Relaxed structures: TaNbC2

Films of TaNbC2 with (100) faces were cut to different thicknesses. Each has the bulk's composition, and bare surfaces. The in-plane lattice was held at the bulk's, and all atoms relaxed.

TaNbC2 (C2/m), relaxed in PBE (Quantum ESPRESSO):
{"group": "C2/m", "cell": {"a": 13.792, "b": 3.167, "c": 6.34, "beta": 103.28}, "sites": [["C", "4i", 0.0009, 0, 0.2532], ["C", "4i", 0.1666, 0.5, 0.5808], ["C", "4i", 0.1667, 0.5, 0.0861], ["Nb", "2b", 0, 0.5, 0], ["Nb", "4i", 0.1664, 0, 0.8358], ["Ta", "2d", 0, 0.5, 0.5], ["Ta", "4i", 0.167, 0, 0.3313]]}

The (100) surface of TaNbC2 (C2/m), 9.0 Å film, relaxed in PBE (Quantum ESPRESSO):
16
Lattice="3.1674 0 0 0 6.3396 0 0 0 19.7373" pbc="T T F"
C 1.584 3.182 6.461
C 1.584 6.322 6.473
Nb 0 1.583 6.646
Ta 0 4.751 6.656
C 0 1.57 8.692
C 0 4.766 8.709
Ta 1.584 0.006 8.814
Nb 1.584 3.161 8.822
Nb 0 1.589 10.916
Ta 0 4.745 10.923
C 1.584 3.181 11.045
C 1.584 6.324 11.029
Ta 1.584 -0.001 13.082
Nb 1.584 3.168 13.091
C 0 1.569 13.276
C 0 4.768 13.264

The (100) surface of TaNbC2 (C2/m), 15.7 Å film, relaxed in PBE (Quantum ESPRESSO):
28
Lattice="3.1674 0 0 0 6.3396 0 0 0 26.4525" pbc="T T F"
C 1.584 3.184 6.457
C 1.584 6.319 6.477
Nb 0 1.583 6.65
Ta 0 4.75 6.659
C 0 1.569 8.716
C 0 4.764 8.723
Ta 1.584 0.024 8.81
Nb 1.584 3.138 8.81
Nb 0 1.593 10.957
C 1.584 3.187 11.02
Ta 0 4.743 10.964
C 1.584 6.319 11.014
C 0 1.566 13.234
Nb 1.584 3.167 13.226
C 0 4.768 13.219
Ta 1.584 6.337 13.226
C 1.584 0.016 15.438
C 1.584 3.148 15.433
Ta 0 1.592 15.489
Nb 0 4.741 15.495
Nb 1.584 3.196 17.642
Ta 1.584 6.31 17.642
C 0 1.57 17.729
C 0 4.765 17.736
Ta 0 1.584 19.794
Nb 0 4.751 19.802
C 1.584 0.016 19.975
C 1.584 3.151 19.996

The (100) surface of TaNbC2 (C2/m), 22.4 Å film, relaxed in PBE (Quantum ESPRESSO):
40
Lattice="3.1674 0 0 0 6.3396 0 0 0 33.1677" pbc="T T F"
C 1.584 3.187 6.456
C 1.584 6.318 6.478
Nb 0 1.586 6.65
Ta 0 4.751 6.656
C 0 1.568 8.728
C 0 4.765 8.729
Ta 1.584 0.03 8.803
Nb 1.584 3.131 8.799
Nb 0 1.593 10.967
C 1.584 3.187 11.015
Ta 0 4.742 10.98
C 1.584 6.318 11.011
C 0 1.566 13.229
Nb 1.584 3.167 13.246
C 0 4.769 13.212
Ta 1.584 6.338 13.242
C 1.584 0.013 15.456
Ta 0 1.594 15.489
C 1.584 3.15 15.457
Nb 0 4.736 15.48
C 0 1.566 17.712
Nb 1.584 3.182 17.687
C 0 4.768 17.71
Ta 1.584 6.324 17.678
C 1.584 0.013 19.939
Ta 0 1.58 19.925
Nb 0 4.751 19.921
C 1.584 3.149 19.955
C 0 1.6 22.157
Ta 1.584 3.176 22.188
C 0 4.731 22.153
Nb 1.584 6.325 22.201
C 1.584 0.01 24.44
Ta 0 1.548 24.364
C 1.584 3.153 24.439
Nb 0 4.787 24.368
Ta 1.584 3.167 26.511
Nb 1.584 6.332 26.518
C 0 1.6 26.69
C 0 4.731 26.712
